Relaxed structures: Ta2Nb3N5

Biaxial strain was applied to Ta2Nb3N5 in the (0001) plane. Positive strain is tensile. The atoms and the rest of the lattice relaxed, so that the only stress is the imposed one.

Ta2Nb3N5 (P-6m2), -0.8% biaxial strain in the (0001) plane, relaxed in PBEsol (VASP):
{"group": "P-6m2", "cell": {"a": 2.907, "c": 14.362}, "sites": [["N", "1d", "1/3", "2/3", 0.5], ["N", "2h", "1/3", "2/3", 0.1004], ["N", "2h", "1/3", "2/3", 0.2997], ["Nb", "1e", "2/3", "1/3", 0], ["Nb", "2i", "2/3", "1/3", 0.4002], ["Ta", "2i", "2/3", "1/3", 0.2001]]}

Ta2Nb3N5 (P-6m2), +0.8% biaxial strain in the (0001) plane, relaxed in PBEsol (VASP):
{"group": "P-6m2", "cell": {"a": 2.954, "c": 14.276}, "sites": [["N", "1d", "1/3", "2/3", 0.5], ["N", "2h", "1/3", "2/3", 0.1005], ["N", "2h", "1/3", "2/3", 0.2996], ["Nb", "1e", "2/3", "1/3", 0], ["Nb", "2i", "2/3", "1/3", 0.4002], ["Ta", "2i", "2/3", "1/3", 0.2001]]}

Ta2Nb3N5 (P-6m2), +1.6% biaxial strain in the (0001) plane, relaxed in PBEsol (VASP):
{"group": "P-6m2", "cell": {"a": 2.978, "c": 14.237}, "sites": [["N", "1d", "1/3", "2/3", 0.5], ["N", "2h", "1/3", "2/3", 0.1005], ["N", "2h", "1/3", "2/3", 0.2996], ["Nb", "1e", "2/3", "1/3", 0], ["Nb", "2i", "2/3", "1/3", 0.4002], ["Ta", "2i", "2/3", "1/3", 0.2001]]}

Ta2Nb3N5 (P-6m2), +1.6% biaxial strain in the (0001) plane, other dimensions held, relaxed in PBEsol (VASP):
{"group": "P-6m2", "cell": {"a": 2.978, "c": 14.318}, "sites": [["N", "1d", "1/3", "2/3", 0.5], ["N", "2h", "1/3", "2/3", 0.1005], ["N", "2h", "1/3", "2/3", 0.2995], ["Nb", "1e", "2/3", "1/3", 0], ["Nb", "2i", "2/3", "1/3", 0.4002], ["Ta", "2i", "2/3", "1/3", 0.2001]]}
